Relaxed structures: MgSe

Biaxial strain was applied to MgSe in the (001) plane. Positive strain is tensile. The atoms and the rest of the lattice relaxed, so that the only stress is the imposed one.

MgSe (Fm-3m), -1% biaxial strain in the (001) plane, relaxed in r2SCAN (VASP):
{"group": "I4/mmm", "cell": {"a": 3.825, "c": 5.497}, "sites": [["Mg", "2a", 0, 0, 0], ["Se", "2b", 0, 0, 0.5]]}

MgSe (Fm-3m), -1% biaxial strain in the (001) plane, relaxed in PBEsol (Quantum ESPRESSO):
{"group": "I4/mmm", "cell": {"a": 3.811, "c": 5.473}, "sites": [["Mg", "2a", 0, 0, 0], ["Se", "2b", 0, 0, 0.5]]}

MgSe (Fm-3m), -1% biaxial strain in the (001) plane, relaxed in WC (GPAW):
{"group": "I4/mmm", "cell": {"a": 3.82, "c": 5.487}, "sites": [["Mg", "2a", 0, 0, 0], ["Se", "2b", 0, 0, 0.5]]}

MgSe (Fm-3m), -2% biaxial strain in the (001) plane, relaxed in r2SCAN (VASP):
{"group": "I4/mmm", "cell": {"a": 3.786, "c": 5.532}, "sites": [["Mg", "2a", 0, 0, 0], ["Se", "2b", 0, 0, 0.5]]}

MgSe (Fm-3m), -2% biaxial strain in the (001) plane, relaxed in PBEsol (Quantum ESPRESSO):
{"group": "I4/mmm", "cell": {"a": 3.773, "c": 5.503}, "sites": [["Mg", "2a", 0, 0, 0], ["Se", "2b", 0, 0, 0.5]]}

MgSe (Fm-3m), -2% biaxial strain in the (001) plane, relaxed in WC (GPAW):
{"group": "I4/mmm", "cell": {"a": 3.781, "c": 5.517}, "sites": [["Mg", "2a", 0, 0, 0], ["Se", "2b", 0, 0, 0.5]]}

MgSe (Fm-3m), -3% biaxial strain in the (001) plane, relaxed in r2SCAN (VASP):
{"group": "I4/mmm", "cell": {"a": 3.748, "c": 5.568}, "sites": [["Mg", "2a", 0, 0, 0], ["Se", "2b", 0, 0, 0.5]]}

MgSe (Fm-3m), -3% biaxial strain in the (001) plane, relaxed in PBEsol (Quantum ESPRESSO):
{"group": "I4/mmm", "cell": {"a": 3.734, "c": 5.533}, "sites": [["Mg", "2a", 0, 0, 0], ["Se", "2b", 0, 0, 0.5]]}

MgSe (Fm-3m), -3% biaxial strain in the (001) plane, relaxed in WC (GPAW):
{"group": "I4/mmm", "cell": {"a": 3.743, "c": 5.549}, "sites": [["Mg", "2a", 0, 0, 0], ["Se", "2b", 0, 0, 0.5]]}

MgSe (Fm-3m), -3% biaxial strain in the (001) plane, other dimensions held, relaxed in r2SCAN (VASP):
{"group": "I4/mmm", "cell": {"a": 3.748, "c": 5.464}, "sites": [["Mg", "2a", 0, 0, 0], ["Se", "2b", 0, 0, 0.5]]}

MgSe (Fm-3m), -3% biaxial strain in the (001) plane, other dimensions held, relaxed in PBEsol (Quantum ESPRESSO):
{"group": "I4/mmm", "cell": {"a": 3.734, "c": 5.444}, "sites": [["Mg", "2a", 0, 0, 0], ["Se", "2b", 0, 0, 0.5]]}

MgSe (Fm-3m), -3% biaxial strain in the (001) plane, other dimensions held, relaxed in WC (GPAW):
{"group": "I4/mmm", "cell": {"a": 3.743, "c": 5.457}, "sites": [["Mg", "2a", 0, 0, 0], ["Se", "2b", 0, 0, 0.5]]}
